Computed properties of Sr2Pd2Ag (Immm)

The starting structure is a calculated one from the Alexandria database (agm005835447).

How was it computed?
r2SCAN: meta-GGA DFT (our DFT code), gave the structure
HSE06: hybrid DFT (our DFT code), relaxed for itself
PBEsol: plane-wave DFT (our DFT code), relaxed for itself

Computing times, on virtual CPUs of a shared AMD EPYC server
Method | k-points | One run
r2SCAN (our DFT code) | 10×10×10 | 1.7 min on 1 CPU
r2SCAN (VASP) | 10×10×10 | not given
PBEsol (our DFT code) | 10×10×10 | 85 s on 1 CPU
TPSS (VASP) | 10×10×10 | not given
TM (VASP) | 10×10×10 | not given
HSE06 (our DFT code) | 8×8×8 | 47 s on 8 CPUs
HSE03 (our DFT code) | 8×8×8 | 43 s on 8 CPUs
One run is the wall time to compute the 5-atom cell from scratch, at fixed geometry with those k-points, plus any analysis of its bands, orbitals and charges, which differs between methods.

HSE06 tends to make a metal's bands too wide and its moments too large, so a GGA is often nearer to measurement. The density of states is a broadened average over interpolated bands, and can be 20% or more from the value at the Fermi level itself. The k-mesh alone can make changes of about 3% in the density of states, so its trend here is hardly resolved.

What does the calculation predict?
Property | Method and value
Formation energy (eV/atom) | r2SCAN gives −0.557, HSE06 gives −0.619, PBEsol gives −0.510
Volume per atom (Å³) | r2SCAN gives 24.43, HSE06 gives 24.96, PBEsol gives 23.60
Bulk modulus (GPa) | HSE06 gives 52, PBEsol gives 63
Density of states at E_F (states/eV per atom) | r2SCAN gives 0.31, HSE06 gives 0.27, PBEsol gives 0.34
Shear modulus (GPa) | HSE06 gives 20, PBEsol gives 24
Debye temperature from elasticity (K) | HSE06 gives 200, PBEsol gives 217

It has no band gap in r2SCAN. It has none in HSE06 or HSE03 either.

What is known of its stability?
At 0 K, r2SCAN finds no imaginary vibration at the zone centre.

Where are the atoms?
The crystal is orthorhombic (Immm). Its primitive cell in POSCAR format:
Sr2Pd2Ag
1.0
2.9212 -2.3186 -4.5083
-2.9212 2.3186 -4.5083
2.9212 2.3186 4.5083
Sr Pd Ag
2 2 1
Direct
0.3001 0.3001 0
0.6999 0.6999 0
0.263 0 0.263
0.737 0 0.737
0 0.5 0.5